Orthorhombic Ti3V2Mo from first principles

Ti3V2Mo was modelled from V5Mo (Cmmm) by replacing 60% of the V by Ti in an ordered pattern.

How was it computed?
Structure relaxed by r2SCAN in our DFT code. Relaxed separately: the hybrid HSE06 (our DFT code), PBEsol (our DFT code) and the machine-learned potential PET-OMat-S.

Computing times, on virtual CPUs of a shared AMD EPYC server
Method | k-points | One run
r2SCAN (our DFT code) | 10×10×13 | 82 s on 1 CPU
r2SCAN (GPAW) | 10×10×13 | not given
PBEsol (our DFT code) | 10×10×13 | 49 s on 1 CPU
SCAN+rVV10 (VASP) | 10×10×13 | not given
r2SCAN+SOC (our DFT code) | 10×10×13 | 81 s on 2 CPUs
HSE06 (our DFT code) | 8×8×11 | 34 s on 8 CPUs
HISS (our DFT code) | 8×8×11 | 38 s on 8 CPUs
PET-OMat-S | n/a | under 1 s on 1 CPU
One run is the wall time to compute the 6-atom cell from scratch, at fixed geometry with those k-points, plus any analysis of its bands, orbitals and charges, which differs between methods.

The properties listed below are for a state without spin. A further run found that under PBEsol a magnetic state lies lower, so the missing moment comes from the set-up and isn't that functional's prediction. Bulk Ti3V2Mo was computed without spin, since parallel spins gain little or nothing in it. At its relaxed geometry under PBEsol, an antiparallel start keeps its moments and ends about 35 meV per magnetic atom lower, so the moment, gap and stability given are not the ground state's. HSE06 tends to make a metal's bands too wide and its moments too large, so a GGA is often nearer to measurement. The density of states is a broadened average over interpolated bands, and can be 20% or more from the value at the Fermi level itself.

What does the calculation predict?
Formation energy (eV/atom): r2SCAN gives 0.064, HSE06 gives 0.085, PBEsol gives 0.046, PET-OMat-S gives 0.048
Volume per atom (Å³): r2SCAN gives 15.39, HSE06 gives 15.34, PBEsol gives 14.91, PET-OMat-S gives 15.54
Density of states within 0.4 eV of E_F (states/eV per atom): r2SCAN gives 1.45, HSE06 gives 0.82, PBEsol gives 1.62

It has no band gap in r2SCAN, and the states at the Fermi level are mainly Ti d and V d. It has none in HSE06 or HISS either.

What is known of its stability?
At 0 K, PBEsol finds it unstable, with imaginary vibration at the zone centre (down to 45i cm⁻¹). In r2SCAN it is unstable against its elements, as long as it has no moment.

Where are the atoms?
The crystal is orthorhombic, Cmmm (No. 65), with a = 4.298 Å, b = 13.560 Å, c = 3.169 Å. Its sites are Ti 2a (0, 0, 0), 4i (0, 0.3399, 0); V 4j (0, 0.1833, 1/2); Mo 2c (0, 1/2, 1/2).